Relaxed structures: FePtPdNi

Biaxial strain was applied to FePtPdNi in the (001) plane. Positive strain is tensile. Indices refer to the conventional cell of the ordered crystal (Pmmm). On the tetragonal axes of the simpler crystal in which Fe and Ni aren't told apart, (001) is of the type {100}. The atoms and the rest of the lattice relaxed, so that the only stress is the imposed one.

FePtPdNi (Pmmm), -1.2% biaxial strain in the (001) plane, spin-polarized, relaxed in PBE (VASP):
{"group": "Pmmm", "cell": {"a": 3.629, "b": 3.797, "c": 3.92}, "sites": [["Fe", "1a", 0, 0, 0], ["Ni", "1g", 0, 0.5, 0.5], ["Pd", "1d", 0.5, 0, 0.5], ["Pt", "1f", 0.5, 0.5, 0]]}

FePtPdNi (Pmmm), -2.4% biaxial strain in the (001) plane, spin-polarized, relaxed in PBE (VASP):
{"group": "Pmmm", "cell": {"a": 3.585, "b": 3.751, "c": 3.971}, "sites": [["Fe", "1a", 0, 0, 0], ["Ni", "1g", 0, 0.5, 0.5], ["Pd", "1d", 0.5, 0, 0.5], ["Pt", "1f", 0.5, 0.5, 0]]}

FePtPdNi (Pmmm), -3.6% biaxial strain in the (001) plane, spin-polarized, relaxed in PBE (VASP):
{"group": "Pmmm", "cell": {"a": 3.541, "b": 3.705, "c": 4.022}, "sites": [["Fe", "1a", 0, 0, 0], ["Ni", "1g", 0, 0.5, 0.5], ["Pd", "1d", 0.5, 0, 0.5], ["Pt", "1f", 0.5, 0.5, 0]]}

FePtPdNi (Pmmm), -3.6% biaxial strain in the (001) plane, other dimensions held, spin-polarized, relaxed in PBE (VASP):
{"group": "Pmmm", "cell": {"a": 3.541, "b": 3.705, "c": 3.868}, "sites": [["Fe", "1a", 0, 0, 0], ["Ni", "1g", 0, 0.5, 0.5], ["Pd", "1d", 0.5, 0, 0.5], ["Pt", "1f", 0.5, 0.5, 0]]}
